BaNi2PAs (I4mm)

The starting structure is that of BaNi2As2 (I4/mmm), with 1/2 of the As replaced by P in one ordered arrangement.

How was it computed?
We optimised the atoms and lattice with plane-wave PBEsol in VASP, keeping the symmetry. For comparison we relaxed it with the machine-learned potential PET-OMat-S.

Computing times, on virtual CPUs of a shared server
Method | k-points | One run
PBEsol (VASP) | 9×9×9 | 3.3 min on 1 CPU
PET-OMat-S | n/a | under 1 s on 1 CPU
One run is the wall time to compute the 5-atom cell from scratch, at fixed geometry with those k-points, plus any analysis of its bands, orbitals and charges, which differs between methods.

The density of states is a broadened average over interpolated bands, and can be 20% or more from the value at the Fermi level itself. The properties listed below are for a state with no moment on Ni. The formation energy's elemental references include orthorhombic P.

Where are the atoms?
The crystal is tetragonal (I4mm). Its primitive cell in JSON:
{"lattice_angstrom": [[0.0, -3.9612, 0.0], [-3.9612, 0.0, 0.0], [1.9806, -1.9806, -5.9431]], "species": ["P", "Ni", "Ni", "As", "Ba"], "fractional": [[0.3407, 0.6593, 0.3185], [0.7556, 0.7444, 0.4887], [0.2556, 0.2444, 0.4887], [0.6519, 0.3481, 0.6963], [0.9961, 0.0039, 0.0077]]}

What is known of its stability?
At 0 K, PBEsol finds no imaginary vibration at the zone centre.

What does the calculation predict?
Property | PBEsol | PET-OMat-S
Formation energy (eV/atom) | −0.755 | −0.711
Volume per atom (Å³) | 18.65 | 19.47
Bulk modulus (GPa) | 78 | 68
Density of states at E_F (states/eV per atom) | 0.75 | n/a
Shear modulus (GPa) | 35 | 29
Highest phonon at Γ (cm⁻¹) | 342 | 322

It has no band gap in PBEsol, and the states at the Fermi level are mainly Ni d.